Relaxed structures: RbSiH3

In RbSiH3, every Rb atom was replaced by K or Cs. Each began in the structure of RbSiH3, and the atoms and the lattice relaxed within its symmetry.

RbSiH3 (P21/m), relaxed in LDA (GPAW):
{"group": "P2_1/m", "cell": {"a": 4.742, "b": 5.202, "c": 6.774, "beta": 108.63}, "sites": [["H", "2e", 0.1095, 0.25, 0.8442], ["H", "4f", 0.3549, 0.0347, 0.6633], ["Rb", "2e", 0.119, 0.25, 0.2582], ["Si", "2e", 0.4302, 0.25, 0.8324]]}

RbSiH3 (P21/m), relaxed in rSCAN (VASP):
{"group": "P2_1/m", "cell": {"a": 4.925, "b": 5.5, "c": 7.083, "beta": 109.01}, "sites": [["H", "2e", 0.1299, 0.25, 0.8378], ["H", "4f", 0.3539, 0.0462, 0.6589], ["Rb", "2e", 0.112, 0.25, 0.2483], ["Si", "2e", 0.429, 0.25, 0.8166]]}

RbSiH3 (P21/m), relaxed in SCAN+rVV10 (VASP):
{"group": "P2_1/m", "cell": {"a": 4.888, "b": 5.415, "c": 6.992, "beta": 108.88}, "sites": [["H", "2e", 0.1238, 0.25, 0.8379], ["H", "4f", 0.3524, 0.0429, 0.6583], ["Rb", "2e", 0.1136, 0.25, 0.2498], ["Si", "2e", 0.4264, 0.25, 0.8182]]}

RbSiH3 (P21/m), relaxed in WC (SIESTA):
{"group": "P2_1/m", "cell": {"a": 4.82, "b": 5.36, "c": 6.943, "beta": 108.73}, "sites": [["H", "2e", 0.1111, 0.25, 0.8414], ["H", "4f", 0.3562, 0.0397, 0.6645], ["Rb", "2e", 0.1163, 0.25, 0.2567], ["Si", "2e", 0.4312, 0.25, 0.8319]]}

KSiH3 (P21/m), relaxed in PBEsol (VASP):
{"group": "P2_1/m", "cell": {"a": 4.67, "b": 5.151, "c": 6.697, "beta": 109.4}, "sites": [["H", "2e", 0.105, 0.25, 0.8422], ["H", "4f", 0.355, 0.0318, 0.6595], ["K", "2e", 0.117, 0.25, 0.2571], ["Si", "2e", 0.4315, 0.25, 0.8313]]}

KSiH3 (P21/m), relaxed in LDA (GPAW):
{"group": "P2_1/m", "cell": {"a": 4.545, "b": 4.989, "c": 6.504, "beta": 109.06}, "sites": [["H", "2e", 0.0933, 0.25, 0.8425], ["H", "4f", 0.3511, 0.0251, 0.655], ["K", "2e", 0.1194, 0.25, 0.2593], ["Si", "2e", 0.4293, 0.25, 0.832]]}

KSiH3 (P21/m), relaxed in SCAN+rVV10 (VASP):
{"group": "P2_1/m", "cell": {"a": 4.696, "b": 5.183, "c": 6.714, "beta": 109.57}, "sites": [["H", "2e", 0.111, 0.25, 0.8387], ["H", "4f", 0.3524, 0.0339, 0.6548], ["K", "2e", 0.1158, 0.25, 0.2532], ["Si", "2e", 0.4284, 0.25, 0.8227]]}

KSiH3 (P21/m), relaxed in WC (SIESTA):
{"group": "P2_1/m", "cell": {"a": 4.635, "b": 5.139, "c": 6.688, "beta": 109.49}, "sites": [["H", "2e", 0.0961, 0.25, 0.8401], ["H", "4f", 0.3513, 0.0304, 0.6575], ["K", "2e", 0.1183, 0.25, 0.258], ["Si", "2e", 0.4299, 0.25, 0.832]]}

CsSiH3 (P21/m), relaxed in PBEsol (VASP):
{"group": "P2_1/m", "cell": {"a": 5.073, "b": 5.613, "c": 7.289, "beta": 108.52}, "sites": [["Cs", "2e", 0.1179, 0.25, 0.2535], ["H", "2e", 0.1328, 0.25, 0.8457], ["H", "4f", 0.3583, 0.0503, 0.6743], ["Si", "2e", 0.4306, 0.25, 0.8309]]}

CsSiH3 (P21/m), relaxed in LDA (GPAW):
{"group": "P2_1/m", "cell": {"a": 4.994, "b": 5.438, "c": 7.086, "beta": 108.13}, "sites": [["Cs", "2e", 0.1183, 0.25, 0.2573], ["H", "2e", 0.1282, 0.25, 0.8464], ["H", "4f", 0.36, 0.0443, 0.6726], ["Si", "2e", 0.4317, 0.25, 0.8335]]}

CsSiH3 (P21/m), relaxed in rSCAN (VASP):
{"group": "P2_1/m", "cell": {"a": 5.137, "b": 5.822, "c": 7.447, "beta": 108.24}, "sites": [["Cs", "2e", 0.111, 0.25, 0.2445], ["H", "2e", 0.1408, 0.25, 0.8357], ["H", "4f", 0.3558, 0.0575, 0.6644], ["Si", "2e", 0.4268, 0.25, 0.8133]]}

CsSiH3 (P21/m), relaxed in SCAN+rVV10 (VASP):
{"group": "P2_1/m", "cell": {"a": 5.084, "b": 5.74, "c": 7.31, "beta": 107.63}, "sites": [["Cs", "2e", 0.1087, 0.25, 0.2459], ["H", "2e", 0.1365, 0.25, 0.8341], ["H", "4f", 0.361, 0.0548, 0.6634], ["Si", "2e", 0.428, 0.25, 0.8148]]}

CsSiH3 (P21/m), relaxed in WC (SIESTA):
{"group": "P2_1/m", "cell": {"a": 4.975, "b": 5.66, "c": 7.201, "beta": 106.96}, "sites": [["Cs", "2e", 0.1114, 0.25, 0.2548], ["H", "2e", 0.1223, 0.25, 0.8402], ["H", "4f", 0.3681, 0.0512, 0.672], ["Si", "2e", 0.4335, 0.25, 0.8316]]}

KSiH3 (P21/m), held on the lattice of RbSiH3, relaxed in r2SCAN (VASP):
{"group": "P2_1/m", "cell": {"a": 4.939, "b": 5.506, "c": 7.098, "beta": 109.08}, "sites": [["H", "2e", 0.1435, 0.25, 0.8425], ["H", "4f", 0.3582, 0.0453, 0.6565], ["K", "2e", 0.1043, 0.25, 0.2448], ["Si", "2e", 0.4378, 0.25, 0.8138]]}

KSiH3 (P21/m), held on the lattice of RbSiH3, relaxed in PBEsol (VASP):
{"group": "P2_1/m", "cell": {"a": 4.853, "b": 5.362, "c": 6.959, "beta": 108.85}, "sites": [["H", "2e", 0.1268, 0.25, 0.845], ["H", "4f", 0.3627, 0.0396, 0.6637], ["K", "2e", 0.109, 0.25, 0.251], ["Si", "2e", 0.438, 0.25, 0.828]]}

KSiH3 (P21/m), held on the lattice of RbSiH3, relaxed in LDA (GPAW):
{"group": "P2_1/m", "cell": {"a": 4.743, "b": 5.205, "c": 6.766, "beta": 108.46}, "sites": [["H", "2e", 0.1164, 0.25, 0.846], ["H", "4f", 0.3585, 0.0334, 0.6599], ["K", "2e", 0.1134, 0.25, 0.2542], ["Si", "2e", 0.4353, 0.25, 0.829]]}

KSiH3 (P21/m), held on the lattice of RbSiH3, relaxed in SCAN+rVV10 (VASP):
{"group": "P2_1/m", "cell": {"a": 4.889, "b": 5.414, "c": 6.991, "beta": 108.87}, "sites": [["H", "2e", 0.1379, 0.25, 0.8432], ["H", "4f", 0.3593, 0.0421, 0.6571], ["K", "2e", 0.107, 0.25, 0.2477], ["Si", "2e", 0.4372, 0.25, 0.8171]]}

KSiH3 (P21/m), held on the lattice of RbSiH3, relaxed in WC (SIESTA):
{"group": "P2_1/m", "cell": {"a": 4.821, "b": 5.361, "c": 6.936, "beta": 108.57}, "sites": [["H", "2e", 0.1186, 0.25, 0.8436], ["H", "4f", 0.361, 0.0386, 0.6624], ["K", "2e", 0.1082, 0.25, 0.2512], ["Si", "2e", 0.4369, 0.25, 0.8294]]}
